Relaxed structures: LaInO3

A uniaxial stress strained LaInO3 along [0001]. Positive strain is tensile. Indices refer to the conventional cell of the ordered crystal (R-3c). The atoms and the rest of the lattice relaxed, so that the only stress is the imposed one.

LaInO3 (R-3c), -2% uniaxial strain along [0001], relaxed in PBEsol (Quantum ESPRESSO):
{"group": "R-3c", "cell": {"a": 5.909, "c": 13.662}, "sites": [["In", "6b", 0, 0, 0], ["La", "6a", 0, 0, 0.25], ["O", "18e", 0, 0.3931, 0.75]]}

LaInO3 (R-3c), -1% uniaxial strain along [0001], relaxed in PBEsol (Quantum ESPRESSO):
{"group": "R-3c", "cell": {"a": 5.895, "c": 13.801}, "sites": [["In", "6b", 0, 0, 0], ["La", "6a", 0, 0, 0.25], ["O", "18e", 0, 0.3936, 0.75]]}

LaInO3 (R-3c), +1% uniaxial strain along [0001], relaxed in PBEsol (Quantum ESPRESSO):
{"group": "R-3c", "cell": {"a": 5.869, "c": 14.08}, "sites": [["In", "6b", 0, 0, 0], ["La", "6a", 0, 0, 0.25], ["O", "18e", 0, 0.3946, 0.75]]}

LaInO3 (R-3c), +2% uniaxial strain along [0001], relaxed in PBEsol (Quantum ESPRESSO):
{"group": "R-3c", "cell": {"a": 5.856, "c": 14.22}, "sites": [["In", "6b", 0, 0, 0], ["La", "6a", 0, 0, 0.25], ["O", "18e", 0, 0.3951, 0.75]]}

LaInO3 (R-3c), +2% uniaxial strain along [0001], other dimensions held, relaxed in PBEsol (Quantum ESPRESSO):
{"group": "R-3c", "cell": {"a": 5.882, "c": 14.22}, "sites": [["In", "6b", 0, 0, 0], ["La", "6a", 0, 0, 0.25], ["O", "18e", 0, 0.3943, 0.75]]}
